Relaxed structures: CoPtCu

Biaxial strain was applied to CoPtCu in the (0001) plane. Positive strain is tensile. The atoms and the rest of the lattice relaxed, so that the only stress is the imposed one.

CoPtCu (P3m1), spin-polarized, relaxed in PBE (VASP):
{"group": "P3m1", "cell": {"a": 2.675, "c": 6.377}, "sites": [["Co", "1b", "1/3", "2/3", 0.3404], ["Cu", "1c", "2/3", "1/3", 0.6548], ["Pt", "1a", 0, 0, 0.0049]]}

CoPtCu (P3m1), +1.5% biaxial strain in the (0001) plane, spin-polarized, relaxed in PBE (VASP):
{"group": "P3m1", "cell": {"a": 2.716, "c": 6.311}, "sites": [["Co", "1b", "1/3", "2/3", 0.3403], ["Cu", "1c", "2/3", "1/3", 0.6549], ["Pt", "1a", 0, 0, 0.0048]]}

CoPtCu (P3m1), +3% biaxial strain in the (0001) plane, spin-polarized, relaxed in PBE (VASP):
{"group": "P3m1", "cell": {"a": 2.756, "c": 6.242}, "sites": [["Co", "1b", "1/3", "2/3", 0.34], ["Cu", "1c", "2/3", "1/3", 0.6551], ["Pt", "1a", 0, 0, 0.0048]]}

CoPtCu (P3m1), +4.5% biaxial strain in the (0001) plane, spin-polarized, relaxed in PBE (VASP):
{"group": "P3m1", "cell": {"a": 2.796, "c": 6.17}, "sites": [["Co", "1b", "1/3", "2/3", 0.3398], ["Cu", "1c", "2/3", "1/3", 0.6553], ["Pt", "1a", 0, 0, 0.0049]]}

CoPtCu (P3m1), +4.5% biaxial strain in the (0001) plane, other dimensions held, spin-polarized, relaxed in PBE (VASP):
{"group": "P3m1", "cell": {"a": 2.796, "c": 6.377}, "sites": [["Co", "1b", "1/3", "2/3", 0.3381], ["Cu", "1c", "2/3", "1/3", 0.6558], ["Pt", "1a", 0, 0, 0.0061]]}
